Relaxed structures: LaCuO2

In LaCuO2, one La atom in 8 was replaced by Na, Nb or W. All runs used one cell of 32 atoms, in which the atoms and the lattice relaxed.

Na substituting for La in LaCuO2 (R-3m), 1 in 8, spin-polarized, relaxed in r2SCAN:
{"group": "R-3m", "cell": {"a": 7.661, "c": 34.034}, "sites": [["Cu", "6c", 0, 0, 0.249], ["Cu", "18h", 0.0091, 0.5045, 0.2498], ["La", "3b", 0, 0, 0.5], ["La", "9d", 0, 0.5, 0.5], ["La", "9e", 0, 0.5, 0], ["Na", "3a", 0, 0, 0], ["O", "6c", 0, 0, 0.1961], ["O", "6c", 0, 0, 0.3013], ["O", "18h", 0.0001, 0.5001, 0.8029], ["O", "18h", 0.0177, 0.5089, 0.3013]]}

Na substituting for La in LaCuO2 (R-3m), 1 in 8, spin-polarized, relaxed in PBEsol:
{"group": "R-3m", "cell": {"a": 7.616, "c": 33.741}, "sites": [["Cu", "6c", 0, 0, 0.249], ["Cu", "18h", 0.0104, 0.5052, 0.2497], ["La", "3b", 0, 0, 0.5], ["La", "9d", 0, 0.5, 0.5], ["La", "9e", 0, 0.5, 0], ["Na", "3a", 0, 0, 0], ["O", "6c", 0, 0, 0.1959], ["O", "6c", 0, 0, 0.3015], ["O", "18h", 0.0001, 0.5001, 0.8033], ["O", "18h", 0.019, 0.5095, 0.3015]]}

Nb substituting for La in LaCuO2 (R-3m), 1 in 8, spin-polarized, relaxed in r2SCAN:
{"group": "R-3m", "cell": {"a": 7.592, "c": 33.364}, "sites": [["Cu", "6c", 0, 0, 0.2516], ["Cu", "18h", 0.0235, 0.5117, 0.7482], ["La", "3b", 0, 0, 0.5], ["La", "9d", 0, 0.5, 0.5], ["La", "9e", 0, 0.5, 0], ["Nb", "3a", 0, 0, 0], ["O", "6c", 0, 0, 0.198], ["O", "6c", 0, 0, 0.3058], ["O", "18h", 0.0002, 0.5001, 0.8019], ["O", "18h", 0.0424, 0.5212, 0.6943]]}

Nb substituting for La in LaCuO2 (R-3m), 1 in 8, spin-polarized, relaxed in PBEsol (doubtful):
{"group": "R-3m", "cell": {"a": 7.549, "c": 32.936}, "sites": [["Cu", "6c", 0, 0, 0.2517], ["Cu", "18h", 0.0247, 0.5123, 0.7478], ["La", "3b", 0, 0, 0.5], ["La", "9d", 0, 0.5, 0.5], ["La", "9e", 0, 0.5, 0], ["Nb", "3a", 0, 0, 0], ["O", "6c", 0, 0, 0.1977], ["O", "6c", 0, 0, 0.3063], ["O", "18h", 0.0006, 0.5003, 0.8021], ["O", "18h", 0.0425, 0.5212, 0.6934]]}

W substituting for La in LaCuO2 (R-3m), 1 in 8, spin-polarized, relaxed in r2SCAN:
{"group": "R-3m", "cell": {"a": 7.573, "c": 33.57}, "sites": [["Cu", "6c", 0, 0, 0.251], ["Cu", "18h", 0.0245, 0.5122, 0.7482], ["La", "3b", 0, 0, 0.5], ["La", "9d", 0, 0.5, 0.5], ["La", "9e", 0, 0.5, 0], ["O", "6c", 0, 0, 0.1977], ["O", "6c", 0, 0, 0.3046], ["O", "18h", 0.0005, 0.5003, 0.8017], ["O", "18h", 0.0326, 0.5163, 0.6947], ["W", "3a", 0, 0, 0]]}

W substituting for La in LaCuO2 (R-3m), 1 in 8, spin-polarized, relaxed in PBEsol:
{"group": "R-3m", "cell": {"a": 7.513, "c": 33.273}, "sites": [["Cu", "6c", 0, 0, 0.2513], ["Cu", "18h", 0.0294, 0.5147, 0.7483], ["La", "3b", 0, 0, 0.5], ["La", "9d", 0, 0.5, 0.5], ["La", "9e", 0, 0.5, 0], ["O", "6c", 0, 0, 0.1978], ["O", "6c", 0, 0, 0.3054], ["O", "18h", 0.0003, 0.5002, 0.8019], ["O", "18h", 0.0382, 0.5191, 0.6944], ["W", "3a", 0, 0, 0]]}
